Relaxed structures: In2SbBr

In In2SbBr, every In atom was replaced by Al, Ga or Tl. Each began in the structure of In2SbBr, and the atoms and the lattice relaxed within its symmetry.

In2SbBr (P-6m2), unstable to distortion according to a learned potential, relaxed in rev-vdW-DF2 (Quantum ESPRESSO):
{"group": "P-6m2", "cell": {"a": 4.532, "c": 18.283}, "sites": [["Br", "2g", 0, 0, 0.1879], ["In", "2g", 0, 0, 0.4136], ["In", "2i", "2/3", "1/3", 0.1058], ["Sb", "2i", "2/3", "1/3", 0.3589]]}
